Computed properties of In4Se3S (P-6m2)

In4Se3S was modelled from In4Se3S (P3m1; itself made from InSe by substitution) by rearranging the S and Se atoms into a pattern of space group P-6m2.

Method
GPAW relaxed the cell in PBE+D3(BJ), with GPAW's PBE PAW data sets, plane waves to 550 eV, Gaussian smearing of 0.02 eV, D3(BJ) dispersion. That geometry also served for the hybrid HSE06@PBE (GPAW). A copy was also relaxed with the machine-learned potential PET-MAD-S 1.6+D3(BJ).

Computing times, on virtual CPUs of a shared server
Method | k-points | One run
PBE+D3(BJ) (GPAW) | 7×7×1 | 2.7 min on 4 CPUs
HSE06@PBE (GPAW) | 4×4×1 | 3.6 min on 6 CPUs
PET-MAD-S 1.6+D3(BJ) | n/a | under 1 s on 1 CPU
One run is the wall time to compute the 16-atom cell from scratch, at fixed geometry with those k-points, plus any analysis of its bands, orbitals and charges, which differs between methods.

The formation energy's elemental references include the S8 molecule.

Properties
Property | PBE+D3(BJ) | HSE06@PBE | PET-MAD-S 1.6+D3(BJ)
Band gap (eV) | 0.38 | 1.00 | n/a
Formation energy (eV/atom) | −0.513 | n/a | −0.688
Volume per atom (Å³) | 28.25 | n/a | 28.49
Bulk modulus (GPa) | n/a | n/a | 30

In PBE+D3(BJ) the gap is direct in this ordered cell; the valence edge is mainly Se p and S p.

Stability
At 0 K, PET-MAD-S 1.6+D3(BJ) finds no imaginary vibration in a supercell of 64 atoms.

Structure
The crystal is hexagonal (P-6m2). Its primitive cell in extended XYZ format, in Å:
16
Lattice="3.9876 0 0 -1.9938 3.4534 0 0 0 32.8206" pbc="T T T"
S 0 0 13.789
S 0 0 2.642
Se 0 0 30.255
Se 0 0 18.997
Se 1.994 1.151 10.907
Se 1.994 1.151 27.321
Se 1.994 1.151 5.524
Se 1.994 1.151 21.931
In 0 2.302 9.605
In 0 2.302 26.016
In 0 2.302 6.826
In 0 2.302 23.236
In 1.994 1.151 14.903
In 1.994 1.151 31.562
In 1.994 1.151 1.528
In 1.994 1.151 17.69